Computed properties of Pt3Cu7 (Cm)

This crystal was modelled from Ni3Cu7 (Cm; itself made from Cu by substitution) by replacing Ni by Pt.

Method
The geometry is from PBEsol (420 eV cutoff) under symmetry constraints. Single-point runs followed with the hybrid HSE06. Values from the machine-learned potential PET-OMat-S follow a separate relaxation.

Computing times, on virtual CPUs of a shared AMD EPYC server
Method | k-points | One run
PBEsol | 12×5×12 | 5 min on 1 CPU
r2SCAN | 12×5×12 | 2.7 min on 2 CPUs
HSE06 | 11×5×11 | 3.3 min on 16 CPUs
PET-OMat-S | n/a | under 1 s on 1 CPU
One run is the wall time to compute the 10-atom cell from scratch, at fixed geometry with those k-points, plus any analysis of its bands, orbitals and charges, which differs between methods.

HSE06 tends to make a metal's bands too wide and its moments too large, so a GGA is often nearer to measurement. The density of states is a broadened average over interpolated bands, and can be 20% or more from the value at the Fermi level itself.

Structure
{"space_group": "Cm (No. 8)", "abc_angstrom": [15.566, 2.674, 6.208], "angles": [90, 103, 90], "sites": [["Pt", "2a", 0.4159, 0, 0.9072], ["Pt", "2a", 0.9918, 0, 0.2897], ["Pt", "2a", 0.8066, 0, 0.1246], ["Cu", "2a", 0.383, 0, 0.4836], ["Cu", "2a", 0.0195, 0, 0.7177], ["Cu", "2a", 0.6188, 0, 0.5327], ["Cu", "2a", 0.5907, 0, 0.0734], ["Cu", "2a", 0.2093, 0, 0.3307], ["Cu", "2a", 0.1827, 0, 0.869], ["Cu", "2a", 0.7818, 0, 0.6716]]}

Properties
Property | PBEsol | HSE06 | PET-OMat-S
Formation energy (eV/atom) | −0.065 | n/a | −0.082
Volume per atom (Å³) | 12.59 | n/a | 13.09
Bulk modulus (GPa) | n/a | n/a | 166
Density of states at E_F (states/eV per atom) | 0.45 | 0.29 | n/a

It has no band gap in PBEsol, and the states at the Fermi level are mainly Pt d and Cu d. It has none in HSE06 either.

Stability
At 0 K, PET-OMat-S finds no imaginary vibration in a supercell of 80 atoms.